Relaxed structures: Fe2CoNi

A uniaxial stress strained Fe2CoNi along [110]. Positive strain is tensile. The atoms and the rest of the lattice relaxed, so that the only stress is the imposed one.

Fe2CoNi (P4mm), +1.5% uniaxial strain along [110], spin-polarized, relaxed in PBEsol (VASP):
{"group": "Cmm2", "cell": {"a": 4.085, "b": 4.139, "c": 15.668}, "sites": [["Co", "2b", 0, 0.5, 0.085], ["Co", "2b", 0, 0.5, 0.418], ["Co", "2b", 0, 0.5, 0.9138], ["Fe", "2a", 0, 0, 0.168], ["Fe", "2a", 0, 0, 0.3349], ["Fe", "2a", 0, 0, 0.5012], ["Fe", "2a", 0, 0, 0.6659], ["Fe", "2a", 0, 0, 0.8306], ["Fe", "2a", 0, 0, 0.9993], ["Ni", "2b", 0, 0.5, 0.2514], ["Ni", "2b", 0, 0.5, 0.5847], ["Ni", "2b", 0, 0.5, 0.7472]]}

Fe2CoNi (P4mm), +3% uniaxial strain along [110], spin-polarized, relaxed in PBEsol (VASP):
{"group": "Cmm2", "cell": {"a": 4.088, "b": 4.2, "c": 15.548}, "sites": [["Co", "2b", 0, 0.5, 0.085], ["Co", "2b", 0, 0.5, 0.4181], ["Co", "2b", 0, 0.5, 0.9137], ["Fe", "2a", 0, 0, 0.168], ["Fe", "2a", 0, 0, 0.3348], ["Fe", "2a", 0, 0, 0.5013], ["Fe", "2a", 0, 0, 0.666], ["Fe", "2a", 0, 0, 0.8306], ["Fe", "2a", 0, 0, 0.9992], ["Ni", "2b", 0, 0.5, 0.2513], ["Ni", "2b", 0, 0.5, 0.5848], ["Ni", "2b", 0, 0.5, 0.7473]]}

Fe2CoNi (P4mm), +4.5% uniaxial strain along [110], spin-polarized, relaxed in PBEsol (VASP):
{"group": "Cmm2", "cell": {"a": 4.091, "b": 4.261, "c": 15.442}, "sites": [["Co", "2b", 0, 0.5, 0.085], ["Co", "2b", 0, 0.5, 0.418], ["Co", "2b", 0, 0.5, 0.9137], ["Fe", "2a", 0, 0, 0.168], ["Fe", "2a", 0, 0, 0.3347], ["Fe", "2a", 0, 0, 0.5012], ["Fe", "2a", 0, 0, 0.666], ["Fe", "2a", 0, 0, 0.8308], ["Fe", "2a", 0, 0, 0.9992], ["Ni", "2b", 0, 0.5, 0.2513], ["Ni", "2b", 0, 0.5, 0.5847], ["Ni", "2b", 0, 0.5, 0.7474]]}

Fe2CoNi (P4mm), +4.5% uniaxial strain along [110], other dimensions held, spin-polarized, relaxed in PBEsol (VASP):
{"group": "Cmm2", "cell": {"a": 4.078, "b": 4.261, "c": 15.82}, "sites": [["Co", "2b", 0, 0.5, 0.0849], ["Co", "2b", 0, 0.5, 0.4181], ["Co", "2b", 0, 0.5, 0.9137], ["Fe", "2a", 0, 0, 0.1677], ["Fe", "2a", 0, 0, 0.335], ["Fe", "2a", 0, 0, 0.5012], ["Fe", "2a", 0, 0, 0.666], ["Fe", "2a", 0, 0, 0.8308], ["Fe", "2a", 0, 0, 0.9991], ["Ni", "2b", 0, 0.5, 0.2513], ["Ni", "2b", 0, 0.5, 0.5848], ["Ni", "2b", 0, 0.5, 0.7473]]}
